Relaxed structures: HfTa2Nb2C5

One point defect at a time was put into HfTa2Nb2C5: Nb vacancy; Hf vacancy. The perfect cell has 40 atoms. Its lattice was held, and the atoms relaxed.

HfTa2Nb2C5 (R-3m), relaxed in r2SCAN:
{"group": "R-3m", "cell": {"a": 3.187, "c": 38.934}, "sites": [["C", "3b", 0, 0, 0.5], ["C", "6c", 0, 0, 0.1015], ["C", "6c", 0, 0, 0.2985], ["Hf", "3a", 0, 0, 0], ["Nb", "6c", 0, 0, 0.4017], ["Ta", "6c", 0, 0, 0.2003]]}

HfTa2Nb2C5 (R-3m), relaxed in PBEsol:
{"group": "R-3m", "cell": {"a": 3.167, "c": 38.703}, "sites": [["C", "3b", 0, 0, 0.5], ["C", "6c", 0, 0, 0.1013], ["C", "6c", 0, 0, 0.2985], ["Hf", "3a", 0, 0, 0], ["Nb", "6c", 0, 0, 0.4016], ["Ta", "6c", 0, 0, 0.2002]]}

A neutral Nb vacancy in HfTa2Nb2C5 (R-3m), 40-atom cell, relaxed in r2SCAN:
{"group": "R3m", "cell": {"a": 6.375, "c": 38.934}, "sites": [["C", "3a", 0, 0, 0.1009], ["C", "3a", 0, 0, 0.2988], ["C", "3a", 0, 0, 0.4996], ["C", "3a", 0, 0, 0.7018], ["C", "3a", 0, 0, 0.8986], ["C", "9b", 0.0001, 0.5001, 0.8987], ["C", "9b", 0.0022, 0.5011, 0.2984], ["C", "9b", 0.0122, 0.5061, 0.7011], ["C", "9b", 0.1678, 0.3355, 0.8333], ["C", "9b", 0.1709, 0.3418, 0.4359], ["Hf", "3a", 0, 0, 0.9988], ["Hf", "9b", 0.0037, 0.5019, 0.0019], ["Nb", "3a", 0, 0, 0.5993], ["Nb", "9b", 0.1678, 0.3355, 0.9316], ["Nb", "9b", 0.1696, 0.3393, 0.7339], ["Ta", "3a", 0, 0, 0.1992], ["Ta", "3a", 0, 0, 0.8015], ["Ta", "9b", 0.0019, 0.5009, 0.2004], ["Ta", "9b", 0.1707, 0.3413, 0.1315]]}

A neutral Nb vacancy in HfTa2Nb2C5 (R-3m), 40-atom cell, relaxed in PBEsol:
{"group": "R3m", "cell": {"a": 6.334, "c": 38.703}, "sites": [["C", "3a", 0, 0, 0.2019], ["C", "3a", 0, 0, 0.3988], ["C", "3a", 0, 0, 0.6009], ["C", "3a", 0, 0, 0.7988], ["C", "3a", 0, 0, 0.9996], ["C", "9b", 0.0002, 0.5001, 0.3988], ["C", "9b", 0.0017, 0.5008, 0.7985], ["C", "9b", 0.0105, 0.5053, 0.2014], ["C", "9b", 0.1675, 0.3351, 0.3332], ["C", "9b", 0.17, 0.3399, 0.9353], ["Hf", "3a", 0, 0, 0.499], ["Hf", "9b", 0.0033, 0.5016, 0.5017], ["Nb", "3a", 0, 0, 0.0992], ["Nb", "9b", 0.1676, 0.3351, 0.4317], ["Nb", "9b", 0.1689, 0.3379, 0.234], ["Ta", "3a", 0, 0, 0.3014], ["Ta", "3a", 0, 0, 0.6993], ["Ta", "9b", 0.0015, 0.5008, 0.7002], ["Ta", "9b", 0.17, 0.3401, 0.6318]]}

A neutral Hf vacancy in HfTa2Nb2C5 (R-3m), 40-atom cell, relaxed in r2SCAN:
{"group": "R-3m", "cell": {"a": 6.375, "c": 38.934}, "sites": [["C", "3b", 0, 0, 0.5], ["C", "6c", 0, 0, 0.101], ["C", "6c", 0, 0, 0.299], ["C", "9d", 0, 0.5, 0.5], ["C", "18h", 0.0015, 0.5008, 0.8986], ["C", "18h", 0.0064, 0.5032, 0.2969], ["Hf", "9e", 0, 0.5, 0], ["Nb", "6c", 0, 0, 0.4029], ["Nb", "18h", 0.0081, 0.5041, 0.6006], ["Ta", "6c", 0, 0, 0.2005], ["Ta", "18h", 0.0031, 0.5016, 0.8008]]}

A neutral Hf vacancy in HfTa2Nb2C5 (R-3m), 40-atom cell, relaxed in PBEsol:
{"group": "R-3m", "cell": {"a": 6.334, "c": 38.703}, "sites": [["C", "3b", 0, 0, 0.5], ["C", "6c", 0, 0, 0.1008], ["C", "6c", 0, 0, 0.2988], ["C", "9d", 0, 0.5, 0.5], ["C", "18h", 0.0012, 0.5006, 0.8989], ["C", "18h", 0.0049, 0.5024, 0.2972], ["Hf", "9e", 0, 0.5, 0], ["Nb", "6c", 0, 0, 0.4025], ["Nb", "18h", 0.0067, 0.5033, 0.6003], ["Ta", "6c", 0, 0, 0.2003], ["Ta", "18h", 0.0024, 0.5012, 0.8007]]}
